Crystal record: V3MoCo3Al (P-6m2)

V3MoCo3Al was modelled from Ti3MoCo3Al (P-6m2; itself made from Co3Al by substitution) by replacing Ti by V.

Method
Structure relaxed by r2SCAN in the program VASP. Also run on that structure: the hybrid HSE06 (VASP). Relaxed separately: PBEsol (VASP).

Computing times, on virtual CPUs of a shared Intel Xeon server
Method | k-points | One run
r2SCAN (VASP) | 8×8×10 | not given
r2SCAN (GPAW) | 8×8×10 | 2.7 min on 8 CPUs
PBEsol (VASP) | 8×8×10 | not given
HSE06 (VASP) | 6×6×8 | not given
RPA@r2SCAN (VASP) | n/a | not given
One run is the wall time to compute the 8-atom cell from scratch, at fixed geometry with those k-points, plus any analysis of its bands, orbitals and charges, which differs between methods. HSE06 (VASP) takes its exact exchange from every second k-point along each axis. The RPA's time for a cell covers about twenty starts of its program, on the primitive cell and several k-meshes, which count as one run.

A machine-learned potential finds that this structure, once disturbed, distorts and gains at least 119 meV per atom. The properties listed below are for a state with no moment on Co. HSE06 tends to make a metal's bands too wide and its moments too large, so a GGA is often nearer to measurement. The density of states is a broadened average over interpolated bands, and can be 20% or more from the value at the Fermi level itself.

Structure
The crystal is hexagonal (P-6m2). Its primitive cell in JSON:
{"lattice_angstrom": [[5.3708, 0.0, 0.0], [-2.6854, 4.6512, 0.0], [0.0, 0.0, 3.9884]], "species": ["Al", "V", "V", "V", "Co", "Co", "Co", "Mo"], "fractional": [[0.3333, 0.6667, 0.5], [0.8434, 0.6868, 0.5], [0.3132, 0.1566, 0.5], [0.8434, 0.1566, 0.5], [0.1713, 0.3427, 0.0], [0.6573, 0.8287, 0.0], [0.1713, 0.8287, 0.0], [0.6667, 0.3333, 0.0]]}

Properties
Formation energy (eV/atom): r2SCAN gives 0.141, PBEsol gives 0.021
Volume per atom (Å³): r2SCAN gives 12.45, PBEsol gives 12.26
Density of states at E_F (states/eV per atom): r2SCAN gives 1.07, HSE06 gives 0.59, PBEsol gives 1.09

It has no band gap in r2SCAN, and the states at the Fermi level are mainly V d and Co d. It has none in HSE06 either.

Stability
At 0 K, the machine-learned potential PET-OMat-S finds it unstable, with imaginary vibration at the zone centre (down to 35i cm⁻¹). In r2SCAN it is unstable against its elements. The RPA's numerical error is about 5 meV per atom in a crystal with a clear gap and 15 in one without, or at times three times that, so it doesn't resolve smaller differences. Its formation energies count from magnetic elements whose own energies can be 0.1 to 0.2 eV per atom off. In RPA@r2SCAN (VASP), at the r2SCAN geometry, this crystal's formation energy from the elements is 0.101 eV/atom.